Relaxed structures: Mo2Te3S

The amount of P in Mo2Te3S was varied, by putting it in place of one Te atom (site 3 of 6) in cells of 24 and 12 atoms. In each cell the atoms and the lattice relaxed.

Mo2Te3S (Cm), relaxed in LDA (CP2K):
{"group": "Cm", "cell": {"a": 27.996, "b": 3.414, "c": 5.895, "beta": 101.35}, "sites": [["Mo", "2a", 0.1215, 0, 0.4681], ["Mo", "2a", 0.1221, 0.5, 0.9469], ["Mo", "2a", 0.3724, 0.5, 0.5499], ["Mo", "2a", 0.3728, 0, 0.0249], ["S", "2a", 0.0697, 0, 0.7437], ["S", "2a", 0.3201, 0, 0.6547], ["Te", "2a", 0.0556, 0.5, 0.2269], ["Te", "2a", 0.1874, 0.5, 0.3525], ["Te", "2a", 0.1914, 0, 0.8551], ["Te", "2a", 0.3068, 0.5, 0.1436], ["Te", "2a", 0.4378, 0.5, 0.2677], ["Te", "2a", 0.4426, 0, 0.766]]}

P substituting for Te (site 3 of 6) in Mo2Te3S (Cm), 8.33% P, relaxed in r2SCAN+rVV10 (our DFT code):
24
Lattice="6.8722 0.0091 0.0218 3.444 5.9444 0.023 -1.6702 -2.94 13.671" pbc="T T T"
Te 6.922 2.013 1.71
Te 5.205 4.984 1.711
Te 3.448 1.989 1.831
Te 8.611 4.968 1.76
Mo 1.678 0.967 3.61
Mo 5.237 0.987 3.607
Mo 3.475 4.04 3.61
Mo 6.888 3.974 3.635
S 1.728 -0.991 5.027
P 5.152 -0.986 4.991
S 6.88 1.995 5.049
Te 3.445 1.984 5.391
Te 5.203 1.01 8.399
Te 3.471 4.005 8.398
Te 1.753 1.017 8.497
Te 6.926 4.002 8.501
Mo 1.698 -1.002 10.288
Mo 5.234 -0.932 10.299
Mo 3.524 2.038 10.279
Mo 6.851 1.987 10.313
S 0.023 -1.967 11.722
S 5.177 1.019 11.745
Te 3.466 -1.95 12.113
Te 1.758 1.016 12.101

P substituting for Te (site 3 of 6) in Mo2Te3S (Cm), 8.33% P, relaxed in rVV10 (our DFT code):
24
Lattice="6.9769 0.0074 0.0324 3.4949 6.0356 0.0322 -1.6739 -2.9764 13.7274" pbc="T T T"
Te 7.029 2.046 1.702
Te 5.286 5.063 1.702
Te 3.5 2.021 1.825
Te 8.74 5.044 1.755
Mo 1.697 0.98 3.63
Mo 5.319 0.998 3.63
Mo 3.524 4.107 3.632
Mo 6.992 4.037 3.667
P 5.229 -1.002 5.03
S 1.75 -1.007 5.062
S 6.98 2.024 5.094
Te 3.494 2.014 5.435
Te 5.307 1.032 8.425
Te 3.547 4.076 8.424
Te 1.803 1.04 8.526
Te 7.055 4.07 8.536
Mo 1.743 -1.013 10.345
Mo 3.602 2.077 10.34
Mo 5.339 -0.939 10.361
Mo 6.974 2.022 10.379
S 0.044 -1.992 11.793
S 5.276 1.04 11.824
Te 3.539 -1.975 12.2
Te 1.804 1.037 12.187

P substituting for Te (site 3 of 6) in Mo2Te3S (Cm), 8.33% P, relaxed in LDA (CP2K):
24
Lattice="6.8055 0.0062 0.0276 3.4082 5.8863 0.0254 -1.6404 -2.9118 13.3719" pbc="T T T"
Te 6.856 1.991 1.636
Te 5.157 4.931 1.634
Te 8.526 4.914 1.69
Te 3.415 1.967 1.762
Mo 1.654 0.95 3.543
Mo 5.193 0.973 3.541
Mo 3.443 4.004 3.542
Mo 6.819 3.931 3.577
P 5.106 -0.979 4.935
S 1.711 -0.984 4.95
S 6.812 1.971 4.976
Te 3.41 1.962 5.309
Te 5.168 0.998 8.173
Te 3.449 3.97 8.169
Te 1.746 1.006 8.278
Te 6.87 3.962 8.279
Mo 1.69 -0.998 10.071
Mo 5.198 -0.923 10.086
Mo 3.505 2.021 10.062
Mo 6.789 1.966 10.1
S 0.033 -1.949 11.492
S 5.135 1.008 11.519
Te 3.443 -1.931 11.896
Te 1.751 1.007 11.88

P substituting for Te (site 3 of 6) in Mo2Te3S (Cm), 16.7% P, relaxed in r2SCAN+rVV10 (our DFT code):
12
Lattice="-1.7106 2.9628 0 -5.1285 -2.9609 -0.0231 -1.6587 -2.9328 13.3796" pbc="T T T"
Te -5.092 -0.965 1.694
Te -1.702 -0.983 1.752
Mo -3.419 -1.974 3.608
Mo -1.686 1.002 3.622
S -5.112 -0.976 5.015
P -1.702 -0.983 4.983
Te -6.81 -1.957 8.071
Te -3.367 -1.944 8.187
Mo -6.751 -3.897 9.979
Mo -5.149 -0.997 9.985
S -6.81 -1.956 11.433
Te -3.387 -1.955 11.811

P substituting for Te (site 3 of 6) in Mo2Te3S (Cm), 16.7% P, relaxed in rVV10 (our DFT code):
12
Lattice="-1.7376 3.0096 0 -5.2065 -3.006 -0.0219 -1.686 -2.9798 13.4466" pbc="T T T"
Te -5.174 -0.981 1.673
Te -1.733 -1.001 1.732
Mo -3.475 -2.006 3.622
Mo -1.718 1.015 3.635
S -5.194 -0.992 5.043
P -1.731 -0.999 5.009
Te -6.913 -1.985 8.1
Te -3.417 -1.973 8.221
Mo -6.849 -3.954 10.046
Mo -5.229 -1.012 10.05
S -6.912 -1.984 11.515
Te -3.437 -1.984 11.902

P substituting for Te (site 3 of 6) in Mo2Te3S (Cm), 16.7% P, relaxed in LDA (CP2K):
12
Lattice="-1.694 2.934 0 -5.0731 -2.929 -0.0228 -1.6394 -2.9025 13.0632" pbc="T T T"
Te -5.039 -0.953 1.608
Te -1.686 -0.973 1.669
Mo -3.386 -1.955 3.534
Mo -1.669 0.993 3.542
S -5.062 -0.967 4.926
P -1.684 -0.972 4.915
Te -6.735 -1.933 7.826
Te -3.327 -1.921 7.949
Mo -6.671 -3.851 9.753
Mo -5.096 -0.986 9.755
S -6.735 -1.933 11.189
Te -3.348 -1.933 11.577
